Relaxed structures: Sc2InAl2N5

One point defect at a time was put into Sc2InAl2N5: Al vacancy; In vacancy; Al-on-In antisite. The perfect cell has 40 atoms. Its lattice was held, and the atoms relaxed.

Sc2InAl2N5 (R-3m), relaxed in r2SCAN (VASP):
{"group": "R-3m", "cell": {"a": 3.096, "c": 37.722}, "sites": [["Al", "6c", 0, 0, 0.3027], ["In", "3b", 0, 0, 0.5], ["N", "3a", 0, 0, 0], ["N", "6c", 0, 0, 0.2038], ["N", "6c", 0, 0, 0.3936], ["Sc", "6c", 0, 0, 0.0954]]}

A neutral Al vacancy in Sc2InAl2N5 (R-3m), 40-atom cell, relaxed in r2SCAN (VASP):
{"group": "R3m", "cell": {"a": 6.192, "c": 37.722}, "sites": [["Al", "3a", 0, 0, 0.6974], ["Al", "9b", 0.1673, 0.3346, 0.6365], ["Al", "9b", 0.1751, 0.3502, 0.0276], ["In", "3a", 0, 0, 0.5001], ["In", "9b", 0.1678, 0.3356, 0.8334], ["N", "3a", 0, 0, 0.0005], ["N", "3a", 0, 0, 0.2048], ["N", "3a", 0, 0, 0.3926], ["N", "3a", 0, 0, 0.607], ["N", "3a", 0, 0, 0.7962], ["N", "9b", 0.0007, 0.5003, 0.7959], ["N", "9b", 0.0023, 0.5012, 0.394], ["N", "9b", 0.0045, 0.5023, 0.2037], ["N", "9b", 0.0236, 0.5118, 0.6054], ["N", "9b", 0.1765, 0.353, 0.335], ["Sc", "3a", 0, 0, 0.0932], ["Sc", "3a", 0, 0, 0.9024], ["Sc", "9b", 0.0064, 0.5032, 0.9078], ["Sc", "9b", 0.1668, 0.3337, 0.4283]]}

A neutral Al vacancy in Sc2InAl2N5 (R-3m), 40-atom cell, relaxed in PBEsol (Quantum ESPRESSO):
{"group": "R3m", "cell": {"a": 6.174, "c": 37.499}, "sites": [["Al", "3a", 0, 0, 0.3022], ["Al", "9b", 0.0009, 0.5004, 0.6971], ["Al", "9b", 0.0156, 0.5078, 0.3054], ["In", "3a", 0, 0, 0.4999], ["In", "9b", 0.0022, 0.5011, 0.4999], ["N", "3a", 0, 0, 0.2039], ["N", "3a", 0, 0, 0.3937], ["N", "3a", 0, 0, 0.6067], ["N", "3a", 0, 0, 0.7951], ["N", "3a", 0, 0, 0.9996], ["N", "9b", 0.0192, 0.5096, 0.9984], ["N", "9b", 0.167, 0.3341, 0.5375], ["N", "9b", 0.1675, 0.3351, 0.9388], ["N", "9b", 0.1691, 0.3382, 0.1296], ["N", "9b", 0.1779, 0.3558, 0.7285], ["Sc", "3a", 0, 0, 0.0978], ["Sc", "3a", 0, 0, 0.9065], ["Sc", "9b", 0.0003, 0.5001, 0.9048], ["Sc", "9b", 0.1699, 0.3398, 0.4257]]}

A neutral In vacancy in Sc2InAl2N5 (R-3m), 40-atom cell, relaxed in r2SCAN (VASP):
{"group": "R-3m", "cell": {"a": 6.192, "c": 37.722}, "sites": [["Al", "6c", 0, 0, 0.3016], ["Al", "18h", 0.0034, 0.5017, 0.3026], ["In", "9d", 0, 0.5, 0.5], ["N", "3a", 0, 0, 0], ["N", "6c", 0, 0, 0.2034], ["N", "6c", 0, 0, 0.3932], ["N", "9e", 0, 0.5, 0], ["N", "18h", 0.0025, 0.5012, 0.3926], ["N", "18h", 0.0097, 0.5049, 0.7942], ["Sc", "6c", 0, 0, 0.0942], ["Sc", "18h", 0.006, 0.503, 0.0979]]}

A neutral In vacancy in Sc2InAl2N5 (R-3m), 40-atom cell, relaxed in PBEsol (Quantum ESPRESSO):
{"group": "R-3m", "cell": {"a": 6.174, "c": 37.499}, "sites": [["Al", "6c", 0, 0, 0.3014], ["Al", "18h", 0.003, 0.5015, 0.3022], ["In", "9d", 0, 0.5, 0.5], ["N", "3a", 0, 0, 0], ["N", "6c", 0, 0, 0.2036], ["N", "6c", 0, 0, 0.3938], ["N", "9e", 0, 0.5, 0], ["N", "18h", 0.0023, 0.5011, 0.3932], ["N", "18h", 0.0088, 0.5044, 0.7942], ["Sc", "6c", 0, 0, 0.0946], ["Sc", "18h", 0.006, 0.503, 0.0981]]}

A neutral Al-on-In antisite in Sc2InAl2N5 (R-3m), 40-atom cell, relaxed in r2SCAN (VASP):
{"group": "R-3m", "cell": {"a": 6.192, "c": 37.722}, "sites": [["Al", "3b", 0, 0, 0.5], ["Al", "6c", 0, 0, 0.3025], ["Al", "18h", 0.0002, 0.5001, 0.6977], ["In", "9d", 0, 0.5, 0.5], ["N", "3a", 0, 0, 0], ["N", "6c", 0, 0, 0.2043], ["N", "6c", 0, 0, 0.3938], ["N", "9e", 0, 0.5, 0], ["N", "18h", 0.0028, 0.5014, 0.6056], ["N", "18h", 0.0167, 0.5084, 0.2014], ["Sc", "6c", 0, 0, 0.0966], ["Sc", "18h", 0.0013, 0.5007, 0.0963]]}

A neutral Al-on-In antisite in Sc2InAl2N5 (R-3m), 40-atom cell, relaxed in PBEsol (Quantum ESPRESSO):
{"group": "R-3m", "cell": {"a": 6.174, "c": 37.499}, "sites": [["Al", "3b", 0, 0, 0.5], ["Al", "6c", 0, 0, 0.3023], ["Al", "18h", 0.0003, 0.5001, 0.6979], ["In", "9d", 0, 0.5, 0.5], ["N", "3a", 0, 0, 0], ["N", "6c", 0, 0, 0.2044], ["N", "6c", 0, 0, 0.3943], ["N", "9e", 0, 0.5, 0], ["N", "18h", 0.0028, 0.5014, 0.605], ["N", "18h", 0.0164, 0.5082, 0.2016], ["Sc", "6c", 0, 0, 0.0969], ["Sc", "18h", 0.0012, 0.5006, 0.0965]]}
